Relaxed structures: Hf3NbO8

A uniaxial stress strained Hf3NbO8 along [001]. Positive strain is tensile. Indices refer to the conventional cell of the ordered crystal (Pmm2). On the tetragonal axes of the simpler crystal in which Nb and Hf aren't told apart, [001] is of the type <001>. The atoms and the rest of the lattice relaxed, so that the only stress is the imposed one.

Hf3NbO8 (Pmm2), -0.75% uniaxial strain along [001], relaxed in PBE (VASP):
{"group": "Pmm2", "cell": {"a": 3.589, "b": 7.168, "c": 5.16}, "sites": [["Hf", "1b", 0, 0.5, 0.9957], ["Hf", "2h", 0.5, 0.2508, 0.4988], ["Nb", "1a", 0, 0, 0.9997], ["O", "1c", 0.5, 0, 0.3063], ["O", "1c", 0.5, 0, 0.8154], ["O", "1d", 0.5, 0.5, 0.2977], ["O", "1d", 0.5, 0.5, 0.7984], ["O", "2g", 0, 0.2477, 0.1965], ["O", "2g", 0, 0.2522, 0.6981]]}

Hf3NbO8 (Pmm2), -1.5% uniaxial strain along [001], relaxed in PBE (VASP):
{"group": "Pmm2", "cell": {"a": 3.592, "b": 7.174, "c": 5.121}, "sites": [["Hf", "1b", 0, 0.5, 0.996], ["Hf", "2h", 0.5, 0.2505, 0.4989], ["Nb", "1a", 0, 0, 0.9998], ["O", "1c", 0.5, 0, 0.3028], ["O", "1c", 0.5, 0, 0.8123], ["O", "1d", 0.5, 0.5, 0.2963], ["O", "1d", 0.5, 0.5, 0.7968], ["O", "2g", 0, 0.2477, 0.1988], ["O", "2g", 0, 0.252, 0.7004]]}

Hf3NbO8 (Pmm2), -2.25% uniaxial strain along [001], relaxed in PBE (VASP):
{"group": "Pmm2", "cell": {"a": 3.595, "b": 7.18, "c": 5.082}, "sites": [["Hf", "1b", 0, 0.5, 0.9964], ["Hf", "2h", 0.5, 0.2502, 0.499], ["Nb", "1a", 0, 0, 0.9998], ["O", "1c", 0.5, 0, 0.2993], ["O", "1c", 0.5, 0, 0.809], ["O", "1d", 0.5, 0.5, 0.2948], ["O", "1d", 0.5, 0.5, 0.7951], ["O", "2g", 0, 0.2477, 0.2011], ["O", "2g", 0, 0.2519, 0.7027]]}

Hf3NbO8 (Pmm2), -2.25% uniaxial strain along [001], other dimensions held, relaxed in PBE (VASP):
{"group": "Pmm2", "cell": {"a": 3.587, "b": 7.163, "c": 5.082}, "sites": [["Hf", "1b", 0, 0.5, 0.9965], ["Hf", "2h", 0.5, 0.2502, 0.499], ["Nb", "1a", 0, 0, 0.9997], ["O", "1c", 0.5, 0, 0.2985], ["O", "1c", 0.5, 0, 0.8083], ["O", "1d", 0.5, 0.5, 0.2943], ["O", "1d", 0.5, 0.5, 0.7945], ["O", "2g", 0, 0.2477, 0.2017], ["O", "2g", 0, 0.2517, 0.7034]]}
